Computed properties of NiAs2 (Fm-3m)

The starting structure is that of CoSi2 (Fm-3m), with Si replaced by As and Co replaced by Ni.

How was it computed?
PBEsol: plane-wave DFT (VASP), gave the structure
MACE-MPA-0: machine-learned potential, relaxed for itself
r2SCAN: meta-GGA DFT (VASP), relaxed for itself

Computing times, on virtual CPUs of a shared server
Method | k-points | One run
PBEsol (VASP) | 11×11×11 | 28 s on 1 CPU
r2SCAN (VASP) | 11×11×11 | 2.1 min on 1 CPU
MACE-MPA-0 | n/a | under 1 s on 1 CPU
One run is the wall time to compute the 3-atom cell from scratch, at fixed geometry with those k-points, plus any analysis of its bands, orbitals and charges, which differs between methods.

The density of states is a broadened average over interpolated bands, and can be 20% or more from the value at the Fermi level itself. PBEsol: This metal's shear constants change too much with the k-mesh or smearing to give. The properties listed below are for a state with no moment on Ni. The Fermi velocity is from interpolated bands, which at times puts it 10 to 20% too low.

Where are the atoms?
The crystal is cubic (Fm-3m). Its primitive cell in extended XYZ format, in Å:
3
Lattice="2.0442 2.8909 -2.0442 2.0442 2.8909 2.0442 4.0883 0 0" pbc="T T T"
Ni 0 0 0
As 6.132 4.336 0
As 2.044 1.445 0

What does the calculation predict?
Property | Method and value
Formation energy (eV/atom) | PBEsol gives −0.171, MACE-MPA-0 gives −0.075, r2SCAN gives −0.082
Volume per atom (Å³) | PBEsol gives 16.11, MACE-MPA-0 gives 17.12, r2SCAN gives 16.40
Bulk modulus (GPa) | PBEsol gives 129, MACE-MPA-0 gives 120
Density of states at E_F (states/eV per atom) | PBEsol gives 0.30, r2SCAN gives 0.28
Highest phonon at Γ (cm⁻¹) | PBEsol gives 176, MACE-MPA-0 gives 135, r2SCAN gives 166
Mean Fermi velocity (10⁵ m/s) | PBEsol gives 5.5, r2SCAN gives 5.5

It has no band gap in PBEsol, and the states at the Fermi level are mainly Ni d and As p.

What has been measured?
A sample of this composition has been made, with a cell that fits Pnnm (Kjekshus et al., 1979).

What is known of its stability?
At 0 K, PBEsol finds no imaginary vibration at the zone centre.